Relaxed structures: Sn2GeSi

Biaxial strain was applied to Sn2GeSi in the (100) plane. Positive strain is tensile. Indices refer to the conventional cell of the ordered crystal (C2/m). The atoms and the rest of the lattice relaxed, so that the only stress is the imposed one.

Sn2GeSi (C2/m), +1.5% biaxial strain in the (100) plane, relaxed in PBE (Quantum ESPRESSO):
{"group": "C2/m", "cell": {"a": 14.119, "b": 4.377, "c": 7.712, "beta": 100.11}, "sites": [["Ge", "4i", 0.043, 0, 0.869], ["Si", "4i", 0.2196, 0, 0.9294], ["Sn", "4i", 0.0189, 0.5, 0.3222], ["Sn", "4i", 0.2234, 0.5, 0.3826]]}

Sn2GeSi (C2/m), +3% biaxial strain in the (100) plane, relaxed in PBE (Quantum ESPRESSO):
{"group": "C2/m", "cell": {"a": 14.041, "b": 4.442, "c": 7.826, "beta": 100.33}, "sites": [["Ge", "4i", 0.0421, 0, 0.8681], ["Si", "4i", 0.2201, 0, 0.9289], ["Sn", "4i", 0.0183, 0.5, 0.3221], ["Sn", "4i", 0.2245, 0.5, 0.3836]]}

Sn2GeSi (C2/m), +4.5% biaxial strain in the (100) plane, relaxed in PBE (Quantum ESPRESSO):
{"group": "C2/m", "cell": {"a": 13.975, "b": 4.507, "c": 7.94, "beta": 100.55}, "sites": [["Ge", "4i", 0.0413, 0, 0.8676], ["Si", "4i", 0.2203, 0, 0.9285], ["Sn", "4i", 0.0177, 0.5, 0.322], ["Sn", "4i", 0.2254, 0.5, 0.3842]]}

Sn2GeSi (C2/m), +4.5% biaxial strain in the (100) plane, other dimensions held, relaxed in PBE (Quantum ESPRESSO):
{"group": "C2/m", "cell": {"a": 14.216, "b": 4.507, "c": 7.94, "beta": 100.32}, "sites": [["Ge", "4i", 0.042, 0, 0.8679], ["Si", "4i", 0.2199, 0, 0.928], ["Sn", "4i", 0.0184, 0.5, 0.3219], ["Sn", "4i", 0.2243, 0.5, 0.3841]]}
